Relaxed structures: SrAu6Si

Films of SrAu6Si were cut with (10-10) or (11-20) faces. Each has the bulk's composition, and bare surfaces. Indices refer to the conventional cell of the ordered crystal (R-3m). The in-plane lattice was held at the bulk's, and all atoms relaxed.

SrAu6Si (R-3m), relaxed in r2SCAN+SOC:
{"group": "R-3m", "cell": {"a": 6.716, "c": 13.108}, "sites": [["Au", "18h", 0.0626, 0.5313, 0.898], ["Si", "3b", 0, 0, 0.5], ["Sr", "3a", 0, 0, 0]]}

The (11-20) surface of SrAu6Si (R-3m), 10.1 Å film, relaxed in r2SCAN:
24
Lattice="5.8688 0.0433 0 -1.907 8.7216 0 0 0 22.4197" pbc="T T F"
Au -0.57 3.09 6.543
Au 4.532 5.675 6.543
Au 0.862 1.115 7.656
Au 3.1 7.65 7.656
Si 2.934 0.022 7.937
Sr 1.981 4.382 8.071
Au 5.069 2.901 9.24
Au -1.107 5.864 9.24
Au 2.807 1.489 9.84
Au 1.154 7.276 9.84
Sr 0 0 11.21
Au 1.209 3.234 11.21
Si -0.954 4.361 11.21
Au 2.752 5.531 11.21
Au 2.807 1.489 12.58
Au 1.154 7.276 12.58
Au 5.069 2.901 13.18
Au -1.107 5.864 13.18
Sr 1.981 4.382 14.348
Si 2.934 0.022 14.482
Au 0.862 1.115 14.764
Au 3.1 7.65 14.764
Au -0.57 3.09 15.876
Au 4.532 5.675 15.876

The (11-20) surface of SrAu6Si (R-3m), 10.1 Å film, relaxed in PBEsol:
24
Lattice="5.7989 0 0 -1.9482 8.6461 0 0 0 22.4197" pbc="T T F"
Au -0.615 3.056 6.571
Au 4.466 5.59 6.571
Au 0.819 1.12 7.736
Au 3.031 7.527 7.736
Si 2.899 0 7.913
Sr 1.925 4.323 8.086
Au 4.984 2.844 9.245
Au -1.134 5.802 9.245
Au 2.748 1.437 9.848
Au 1.103 7.21 9.848
Sr 0 0 11.21
Au 1.175 3.18 11.21
Si -0.974 4.323 11.21
Au 2.676 5.466 11.21
Au 2.748 1.437 12.572
Au 1.103 7.21 12.572
Au 4.984 2.844 13.174
Au -1.134 5.802 13.174
Sr 1.925 4.323 14.334
Si 2.899 0 14.507
Au 0.819 1.12 14.683
Au 3.031 7.527 14.683
Au -0.615 3.056 15.849
Au 4.466 5.59 15.849

The (11-20) surface of SrAu6Si (R-3m), 10.1 Å film, relaxed in r2SCAN+SOC:
24
Lattice="5.8415 0.0279 0 -1.9209 8.6912 0 0 0 22.4197" pbc="T T F"
Au -0.604 3.074 6.565
Au 4.525 5.645 6.565
Au 0.847 1.117 7.682
Au 3.074 7.602 7.682
Si 2.921 0.014 7.933
Sr 1.96 4.36 8.058
Au 5.043 2.876 9.247
Au -1.122 5.844 9.247
Au 2.784 1.472 9.842
Au 1.136 7.247 9.842
Sr 0 0 11.21
Au 1.196 3.211 11.21
Si -0.96 4.346 11.21
Au 2.724 5.508 11.21
Au 2.784 1.472 12.578
Au 1.136 7.247 12.578
Au 5.043 2.876 13.173
Au -1.122 5.844 13.173
Sr 1.96 4.36 14.362
Si 2.921 0.014 14.487
Au 0.847 1.117 14.737
Au 3.074 7.602 14.737
Au -0.604 3.074 15.855
Au 4.525 5.645 15.855
